Crystal record: Cu2Ag2SO (Cmm2)

Cu2Ag2SO was built from Ag2O (Pn-3m) by replacing 50% of the O by S in an ordered pattern, then replacing 50% of the Ag by Cu in an ordered pattern.

How was it computed?
Our DFT code relaxed the cell in PBE, with our DFT code's soft PAW datasets, plane waves to 420 eV, Gaussian smearing of 0.02 eV. That geometry also served for G0W0@PBE (ABINIT). A copy was also relaxed with PBE+U (VASP; U = 5.2 eV on Cu d).

Computing times, on virtual CPUs of a shared Intel Xeon (Granite Rapids) server
Method | k-points | One run
PBE (our DFT code) | 5×5×5 | 43 s on 1 CPU
PBE+U (VASP) | 5×5×5 | not given
r2SCAN (our DFT code) | 5×5×5 | 41 s on 1 CPU
HSE06 (VASP) | 3×3×3 | not given
G0W0@PBE (ABINIT) | 2×2×2 | not given
One run is the wall time to compute the 6-atom cell from scratch, at fixed geometry with those k-points, plus any analysis of its bands, orbitals and charges, which differs between methods.

The cell's proportions changed by 23% as it relaxed. The G0W0@PBE gap is rough, as its k-mesh is coarse. The formation energy's elemental references include the S8 molecule.

Where are the atoms?
{"space_group": "Cmm2 (No. 35)", "abc_angstrom": [6.293, 7.709, 4.728], "angles": [90, 90, 90], "sites": [["O", "2a", 0, 0, 0.0043], ["S", "2b", 0, 0.5, 0.4961], ["Cu", "4d", 0.2305, 0, 0.7644], ["Ag", "4e", 0, 0.2389, 0.2354]]}

What is known of its stability?
At 0 K, PBE finds a vibration that is very soft or unstable.

What does the calculation predict?
Property | PBE | G0W0@PBE | PBE+U
Band gap (eV) | 0.62 | 1.40 | 0.76
Formation energy (eV/atom) | −0.190 | n/a | n/a
Volume per atom (Å³) | 19.11 | n/a | 19.10
Harmonic-mean electron mass (m_e) | 0.611 | n/a | 0.424
Harmonic-mean hole mass (m_e) | 0.38 | n/a | 0.44

In PBE the gap is direct. The hybrid HSE06 in the program VASP disagrees on the band gap, giving 1.87 eV. Local-orbital BLYP in the program SIESTA disagrees on the volume per atom, giving 20.56 Å³.